Computed properties of AlPbO2 (P63/mmc)

This crystal was derived from AuPbO2 (P63/mmc) by replacing Au by Al.

Method
We optimised the atoms and lattice with plane-wave PBE in VASP, keeping the symmetry. For comparison we relaxed it with the machine-learned potential MACE-MPA-0.

Computing times, on virtual CPUs of a shared server
Method | k-points | One run
PBE (VASP) | 11×11×3 | 2.6 min on 1 CPU
TPSS (VASP) | 11×11×3 | 20 min on 1 CPU
MACE-MPA-0 | n/a | under 1 s on 1 CPU
One run is the wall time to compute the 8-atom cell from scratch, at fixed geometry with those k-points, plus any analysis of its bands, orbitals and charges, which differs between methods.

A machine-learned potential finds that this structure, once disturbed, distorts and gains at least 201 meV per atom. The density of states is a broadened average over interpolated bands, and can be 20% or more from the value at the Fermi level itself.

Structure
The crystal is hexagonal (P63/mmc). Its primitive cell in POSCAR format:
AlPbO2
1.0
0 1.9358 -3.3529
0 1.9358 3.3529
12.1278 0 0
O Al Pb
4 2 2
Direct
0.3333 0.6667 0.1096
0.6667 0.3333 0.6096
0.6667 0.3333 0.8904
0.3333 0.6667 0.3904
0.3333 0.6667 0.25
0.6667 0.3333 0.75
0 0 0.5
0 0 0

Stability
At 0 K, MACE-MPA-0 finds it unstable, with imaginary vibration in a supercell of 32 atoms (down to 300i cm⁻¹).

Properties
Method | Formation energy (eV/atom) | Volume per atom (Å³) | Bulk modulus (GPa) | Density of states at E_F (states/eV per atom)
PBE | −1.272 | 19.68 | n/a | 0.26
MACE-MPA-0 | −1.476 | 18.19 | 57 | n/a

It has no band gap in PBE.